Crystal record: PbCdSTe (P4/mmm)

PbCdSTe was modelled from PbSnSSe (Pmm2; itself made from PbS by substitution) by replacing Se by Te, then replacing Sn by Cd.

How was it computed?
Structure relaxed by LDA in the program VASP. Relaxed separately: the machine-learned potential PET-OMAD-S.

Computing times, on virtual CPUs of a shared server
Method | k-points | One run
LDA (VASP) | 9×9×7 | not given
MS2 (GPAW) | 9×9×7 | 3.9 min on 2 CPUs
HSE06 (VASP) | 5×5×4 | not given
PET-OMAD-S | n/a | under 1 s on 1 CPU
One run is the wall time to compute the 4-atom cell from scratch, at fixed geometry with those k-points, plus any analysis of its bands, orbitals and charges, which differs between methods.

A machine-learned potential finds that this structure, once disturbed, distorts and gains at least 65 meV per atom. The density of states is a broadened average over interpolated bands, and can be 20% or more from the value at the Fermi level itself. The formation energy's elemental references include the S8 molecule. The Fermi velocity is from interpolated bands, which at times puts it 10 to 20% too low.

Where are the atoms?
The crystal is tetragonal (P4/mmm). Its primitive cell in fractional coordinates:
a, b, c = 4.121, 4.121, 6.099 Å; α, β, γ = 90°, 90°, 90°
S 0.75 0 0.5
Te 0.25 0.5 0
Cd 0.75 0 0
Pb 0.25 0.5 0.5

What is known of its stability?
At 0 K, LDA finds it unstable, with imaginary vibration at the zone centre (down to 90i cm⁻¹).

What does the calculation predict?
Property | LDA | PET-OMAD-S
Formation energy (eV/atom) | −0.370 | −0.351
Volume per atom (Å³) | 25.90 | 26.69
Bulk modulus (GPa) | n/a | 53
Density of states at E_F (states/eV per atom) | 0.25 | n/a
Highest phonon at Γ (cm⁻¹) | 125 | 120
Mean Fermi velocity (10⁵ m/s) | 5.2 | n/a

It has no band gap in LDA.